Relaxed structures: Zn2ScAl3O8

Biaxial strain was applied to Zn2ScAl3O8 in the (0001) plane. Positive strain is tensile. Indices refer to the conventional cell of the ordered crystal (R-3m). On the cubic axes of the simpler crystal in which Al and Sc aren't told apart, (0001) is of the type {111}. The atoms and the rest of the lattice relaxed, so that the only stress is the imposed one.

Zn2ScAl3O8 (R-3m), -0.8% biaxial strain in the (0001) plane, relaxed in PBEsol (GPAW):
{"group": "R-3m", "cell": {"a": 5.736, "c": 14.679}, "sites": [["Al", "9e", 0, 0.5, 0], ["O", "6c", 0, 0, 0.263], ["O", "18h", 0.026, 0.513, 0.2612], ["Sc", "3b", 0, 0, 0.5], ["Zn", "6c", 0, 0, 0.1258]]}

Zn2ScAl3O8 (R-3m), +0.8% biaxial strain in the (0001) plane, relaxed in PBEsol (GPAW):
{"group": "R-3m", "cell": {"a": 5.829, "c": 14.542}, "sites": [["Al", "9e", 0, 0.5, 0], ["O", "6c", 0, 0, 0.2625], ["O", "18h", 0.0274, 0.5137, 0.2613], ["Sc", "3b", 0, 0, 0.5], ["Zn", "6c", 0, 0, 0.1235]]}

Zn2ScAl3O8 (R-3m), +1.6% biaxial strain in the (0001) plane, relaxed in PBEsol (GPAW):
{"group": "R-3m", "cell": {"a": 5.875, "c": 14.474}, "sites": [["Al", "9e", 0, 0.5, 0], ["O", "6c", 0, 0, 0.2622], ["O", "18h", 0.0281, 0.514, 0.2613], ["Sc", "3b", 0, 0, 0.5], ["Zn", "6c", 0, 0, 0.1225]]}

Zn2ScAl3O8 (R-3m), +1.6% biaxial strain in the (0001) plane, other dimensions held, relaxed in PBEsol (GPAW):
{"group": "R-3m", "cell": {"a": 5.875, "c": 14.611}, "sites": [["Al", "9e", 0, 0.5, 0], ["O", "6c", 0, 0, 0.2626], ["O", "18h", 0.0283, 0.5142, 0.2613], ["Sc", "3b", 0, 0, 0.5], ["Zn", "6c", 0, 0, 0.1228]]}
